Crystal record: EuAl2GeSn (Pnma)

The starting structure is that of BaAl2Ge2 (Pnma), with Ba replaced by Eu, and the Ge on one of its sites replaced by Sn.

VASP relaxed the atoms and the lattice in PBE+U, with PBE PAW potentials (Al, Ge_d, Sn_d, Eu), a 520 eV cutoff, Gaussian smearing of 0.1 eV, U = 6 eV on Eu f and 3×6×3 k-points along the computed cell's own vectors. The spins are collinear and spin–orbit coupling is left out, so no moment has an orbital part. An atom's moment is the part within a sphere round it, so the atoms' moments needn't add up to the cell's. In a test, a search of spin orders like the one below ended with antiparallel spins for three in four known antiferromagnets, and with parallel ones for seven in eight ferromagnets.

Computing times, on virtual CPUs of a shared server
Method | k-points | Work | Runs | Total CPU time
PBE+U (VASP) | 3×6×3 | 1 cell of 20 atoms, relaxed | 7 | 27 h
A total includes any relaxation, mostly from another method's geometry, and further runs for band edges, spin states, other properties or references, whose cells and meshes can differ.

The PBE+U formation energy is against the pure elements, each relaxed by the same method, and has no fitted corrections. In a test on known compounds, such values lay typically 0.05 eV per atom from measured enthalpies, and over 0.18 in one case of ten. It doesn't show whether the crystal is stable against other compounds.

Net spin moment of the 20-atom cell: PBE+U gives 28.12 μB
Formation energy: PBE+U gives −0.266 eV/atom
Volume: PBE+U gives 25.44 Å³ per atom

In PBE+U the state given has parallel spins, and no gap or one of under 0.1 eV. Its spins started with sizes of 7 μB on Eu. The crystal was first relaxed from a start with parallel spins, and two other patterns of signs were then tried at that geometry. The first state is the one given. The nearest other had antiparallel spins that cancel, and lay within 1 meV per atom of Eu of it, above or below. So small a difference leaves the true order open. The relaxation kept the symmetry of the atoms and their starting spins. Any distortions of under 0.02 Å were then averaged out.

The crystal is orthorhombic (Pnma). Its 20-atom cell in extended XYZ format, in Å:
20
Lattice="10.207 0 0 0 4.4014 0 0 0 11.3245" pbc="T T T"
Al 0.556 1.1 9.797
Al 9.376 3.301 6.175
Al 4.547 3.301 4.135
Al 4.273 3.301 10.811
Al 5.934 1.1 0.513
Al 5.66 1.1 7.189
Al 9.651 3.301 1.527
Al 0.831 1.1 5.149
Ge 4.751 1.1 9.524
Ge 5.456 3.301 1.8
Ge 0.353 3.301 3.862
Ge 9.854 1.1 7.463
Sn 3.545 1.1 5.35
Sn 6.662 3.301 5.975
Sn 8.648 1.1 0.312
Sn 1.559 3.301 11.012
Eu 2.564 3.301 7.822
Eu 7.668 3.301 9.165
Eu 7.643 1.1 3.503
Eu 2.539 1.1 2.159

Spin moments in μB, in the same order of atoms:
PBE+U: −0.01 −0.01 −0.01 −0.01 −0.01 −0.01 −0.01 −0.01 −0.02 −0.02 −0.02 −0.02 −0.02 −0.02 −0.02 −0.02 6.75 6.75 6.75 6.75